Relaxed structures: Sr2HfTiO6

Films of Sr2HfTiO6 with (100) faces were cut to different thicknesses. Each has the bulk's composition, and bare surfaces. The in-plane lattice was held at the bulk's, and all atoms relaxed.

The (100) surface of Sr2HfTiO6 (I4/m), 5.7 Å film, relaxed in PBE (Quantum ESPRESSO):
20
Lattice="5.6604 0 0 0 8.1161 0 0 0 18.2884" pbc="T T F"
O 1.446 0 6.833
O 4.392 4.058 6.756
Sr 0.053 2.031 7.394
Sr 0.053 6.085 7.394
Ti 2.647 0 8.137
Hf 3.053 4.058 8.145
O 2.822 1.988 8.189
O 2.822 6.128 8.189
O 4.619 0 8.32
O 0.994 4.058 8.45
O 1.836 0 9.839
O 3.871 4.058 9.969
Hf 5.438 0 10.143
O 0.009 2.07 10.099
O 0.009 6.046 10.099
Ti 0.183 4.058 10.152
Sr 2.778 2.027 10.895
Sr 2.778 6.089 10.895
O 4.099 0 11.533
O 1.384 4.058 11.455
